Relaxed structures: KYF2I2

In KYF2I2, one I atom in 8 (6-fold site) was replaced by S, Se or Te. All runs used one cell of 24 atoms, in which the atoms and the lattice relaxed.

S substituting for I (6-fold site) in KYF2I2 (R3m), 1 in 8, spin-polarized, relaxed in PBE+D3(BJ):
{"group": "R3m", "cell": {"a": 8.206, "c": 33.104}, "sites": [["F", "3a", 0, 0, 0.2887], ["F", "3a", 0, 0, 0.9029], ["F", "9b", 0.1703, 0.3406, 0.2395], ["F", "9b", 0.1765, 0.3529, 0.6196], ["I", "3a", 0, 0, 0.1241], ["I", "9b", 0.0019, 0.501, 0.6945], ["I", "9b", 0.1696, 0.3393, 0.4559], ["K", "3a", 0, 0, 0.5256], ["K", "9b", 0.1669, 0.3337, 0.8608], ["S", "3a", 0, 0, 0.6744], ["Y", "3a", 0, 0, 0.9661], ["Y", "9b", 0.172, 0.3441, 0.3025]]}

Se substituting for I (6-fold site) in KYF2I2 (R3m), 1 in 8, spin-polarized, relaxed in PBE+D3(BJ):
{"group": "R3m", "cell": {"a": 8.216, "c": 33.116}, "sites": [["F", "3a", 0, 0, 0.2884], ["F", "3a", 0, 0, 0.9027], ["F", "9b", 0.1704, 0.3408, 0.2392], ["F", "9b", 0.176, 0.3521, 0.6193], ["I", "3a", 0, 0, 0.1238], ["I", "9b", 0.0019, 0.5009, 0.6941], ["I", "9b", 0.1693, 0.3385, 0.4557], ["K", "3a", 0, 0, 0.5255], ["K", "9b", 0.1668, 0.3336, 0.8604], ["Se", "3a", 0, 0, 0.6808], ["Y", "3a", 0, 0, 0.9659], ["Y", "9b", 0.1711, 0.3422, 0.3022]]}

Te substituting for I (6-fold site) in KYF2I2 (R3m), 1 in 8, spin-polarized, relaxed in PBE+D3(BJ):
{"group": "R3m", "cell": {"a": 8.239, "c": 33.244}, "sites": [["F", "3a", 0, 0, 0.4024], ["F", "3a", 0, 0, 0.7878], ["F", "9b", 0.1703, 0.3406, 0.7387], ["F", "9b", 0.1758, 0.3516, 0.1188], ["I", "3a", 0, 0, 0.6233], ["I", "9b", 0.0014, 0.5007, 0.1931], ["I", "9b", 0.1673, 0.3346, 0.9562], ["K", "3a", 0, 0, 0.0264], ["K", "9b", 0.167, 0.334, 0.36], ["Te", "3a", 0, 0, 0.19], ["Y", "3a", 0, 0, 0.4652], ["Y", "9b", 0.1698, 0.3396, 0.8016]]}
